Relaxed structures: CsLiSe

In CsLiSe, every Se atom was replaced by S or Te. Each began in the structure of CsLiSe, and the atoms and the lattice relaxed within its symmetry.

CsLiSe (P-6m2), relaxed in PBEsol (VASP):
{"group": "P-6m2", "cell": {"a": 4.418, "c": 5.295}, "sites": [["Cs", "1e", "2/3", "1/3", 0], ["Li", "1b", 0, 0, 0.5], ["Se", "1d", "1/3", "2/3", 0.5]]}

CsLiS (P-6m2), relaxed in PBEsol (VASP):
{"group": "P-6m2", "cell": {"a": 4.22, "c": 5.162}, "sites": [["Cs", "1e", "2/3", "1/3", 0], ["Li", "1b", 0, 0, 0.5], ["S", "1d", "1/3", "2/3", 0.5]]}

CsLiTe (P-6m2), relaxed in PBEsol (VASP):
{"group": "P-6m2", "cell": {"a": 4.762, "c": 5.517}, "sites": [["Cs", "1e", "2/3", "1/3", 0], ["Li", "1b", 0, 0, 0.5], ["Te", "1d", "1/3", "2/3", 0.5]]}

CsLiS (P-6m2), held on the lattice of CsLiSe, relaxed in PBEsol (VASP):
{"group": "P-6m2", "cell": {"a": 4.418, "c": 5.295}, "sites": [["Cs", "1e", "2/3", "1/3", 0], ["Li", "1b", 0, 0, 0.5], ["S", "1d", "1/3", "2/3", 0.5]]}

CsLiS (P-6m2), held on the lattice of CsLiSe, relaxed in r2SCAN (VASP):
{"group": "P-6m2", "cell": {"a": 4.449, "c": 5.421}, "sites": [["Cs", "1e", "2/3", "1/3", 0], ["Li", "1b", 0, 0, 0.5], ["S", "1d", "1/3", "2/3", 0.5]]}
